Relaxed structures: Li2CdZnP2

In Li2CdZnP2, every P atom was replaced by As or Sb. Each began in the structure of Li2CdZnP2, and the atoms and the lattice relaxed within its symmetry.

Li2CdZnP2 (R3m), relaxed in r2SCAN (VASP):
{"group": "R3m", "cell": {"a": 4.172, "c": 20.506}, "sites": [["Cd", "3a", 0, 0, 0.7518], ["Li", "3a", 0, 0, 0.0003], ["Li", "3a", 0, 0, 0.5031], ["P", "3a", 0, 0, 0.1325], ["P", "3a", 0, 0, 0.6236], ["Zn", "3a", 0, 0, 0.2515]]}

Li2CdZnP2 (R3m), relaxed in rVV10 (Quantum ESPRESSO):
{"group": "R3m", "cell": {"a": 4.222, "c": 20.752}, "sites": [["Cd", "3a", 0, 0, 0.7518], ["Li", "3a", 0, 0, 0.5029], ["Li", "3a", 0, 0, 0.9999], ["P", "3a", 0, 0, 0.1327], ["P", "3a", 0, 0, 0.6236], ["Zn", "3a", 0, 0, 0.2519]]}

Li2CdZnP2 (R3m), relaxed in LDA (SIESTA):
{"group": "R3m", "cell": {"a": 4.111, "c": 20.207}, "sites": [["Cd", "3a", 0, 0, 0.7516], ["Li", "3a", 0, 0, 0.0004], ["Li", "3a", 0, 0, 0.5028], ["P", "3a", 0, 0, 0.1322], ["P", "3a", 0, 0, 0.6236], ["Zn", "3a", 0, 0, 0.2522]]}

Li2CdZnAs2 (R3m), relaxed in PBEsol (VASP):
{"group": "R3m", "cell": {"a": 4.289, "c": 21.024}, "sites": [["As", "3a", 0, 0, 0.3766], ["As", "3a", 0, 0, 0.8677], ["Cd", "3a", 0, 0, 0.2485], ["Li", "3a", 0, 0, 0.4983], ["Li", "3a", 0, 0, 0.9986], ["Zn", "3a", 0, 0, 0.7475]]}

Li2CdZnAs2 (R3m), relaxed in rVV10 (Quantum ESPRESSO):
{"group": "R3m", "cell": {"a": 4.385, "c": 21.521}, "sites": [["As", "3a", 0, 0, 0.3765], ["As", "3a", 0, 0, 0.8676], ["Cd", "3a", 0, 0, 0.2485], ["Li", "3a", 0, 0, 0.4981], ["Li", "3a", 0, 0, 0.9989], ["Zn", "3a", 0, 0, 0.7476]]}

Li2CdZnAs2 (R3m), relaxed in LDA (SIESTA):
{"group": "R3m", "cell": {"a": 4.25, "c": 20.844}, "sites": [["As", "3a", 0, 0, 0.3765], ["As", "3a", 0, 0, 0.8679], ["Cd", "3a", 0, 0, 0.2486], ["Li", "3a", 0, 0, 0.498], ["Li", "3a", 0, 0, 0.9987], ["Zn", "3a", 0, 0, 0.7474]]}

Li2CdZnSb2 (R3m), relaxed in PBEsol (VASP):
{"group": "R3m", "cell": {"a": 4.575, "c": 22.383}, "sites": [["Cd", "3a", 0, 0, 0.7512], ["Li", "3a", 0, 0, 0.0031], ["Li", "3a", 0, 0, 0.5001], ["Sb", "3a", 0, 0, 0.1317], ["Sb", "3a", 0, 0, 0.6234], ["Zn", "3a", 0, 0, 0.2531]]}

Li2CdZnSb2 (R3m), relaxed in rVV10 (Quantum ESPRESSO):
{"group": "R3m", "cell": {"a": 4.673, "c": 22.843}, "sites": [["Cd", "3a", 0, 0, 0.2488], ["Li", "3a", 0, 0, 0.4999], ["Li", "3a", 0, 0, 0.997], ["Sb", "3a", 0, 0, 0.3765], ["Sb", "3a", 0, 0, 0.8682], ["Zn", "3a", 0, 0, 0.7468]]}

Li2CdZnSb2 (R3m), relaxed in LDA (SIESTA):
{"group": "R3m", "cell": {"a": 4.537, "c": 22.201}, "sites": [["Cd", "3a", 0, 0, 0.2489], ["Li", "3a", 0, 0, 0.4996], ["Li", "3a", 0, 0, 0.9971], ["Sb", "3a", 0, 0, 0.3764], ["Sb", "3a", 0, 0, 0.8685], ["Zn", "3a", 0, 0, 0.7467]]}

Li2CdZnAs2 (R3m), held on the lattice of Li2CdZnP2, relaxed in r2SCAN (VASP):
{"group": "R3m", "cell": {"a": 4.173, "c": 20.503}, "sites": [["As", "3a", 0, 0, 0.3771], ["As", "3a", 0, 0, 0.8673], ["Cd", "3a", 0, 0, 0.2491], ["Li", "3a", 0, 0, 0.4984], ["Li", "3a", 0, 0, 0.9982], ["Zn", "3a", 0, 0, 0.747]]}

Li2CdZnAs2 (R3m), held on the lattice of Li2CdZnP2, relaxed in PBEsol (VASP):
{"group": "R3m", "cell": {"a": 4.144, "c": 20.352}, "sites": [["As", "3a", 0, 0, 0.3773], ["As", "3a", 0, 0, 0.8673], ["Cd", "3a", 0, 0, 0.2493], ["Li", "3a", 0, 0, 0.4988], ["Li", "3a", 0, 0, 0.9979], ["Zn", "3a", 0, 0, 0.7467]]}

Li2CdZnAs2 (R3m), held on the lattice of Li2CdZnP2, relaxed in rVV10 (Quantum ESPRESSO):
{"group": "R3m", "cell": {"a": 4.223, "c": 20.751}, "sites": [["As", "3a", 0, 0, 0.1328], ["As", "3a", 0, 0, 0.6228], ["Cd", "3a", 0, 0, 0.7507], ["Li", "3a", 0, 0, 0.002], ["Li", "3a", 0, 0, 0.5013], ["Zn", "3a", 0, 0, 0.2533]]}

Li2CdZnAs2 (R3m), held on the lattice of Li2CdZnP2, relaxed in LDA (SIESTA):
{"group": "R3m", "cell": {"a": 4.111, "c": 20.203}, "sites": [["As", "3a", 0, 0, 0.1325], ["As", "3a", 0, 0, 0.6229], ["Cd", "3a", 0, 0, 0.7507], ["Li", "3a", 0, 0, 0.0018], ["Li", "3a", 0, 0, 0.5016], ["Zn", "3a", 0, 0, 0.2532]]}
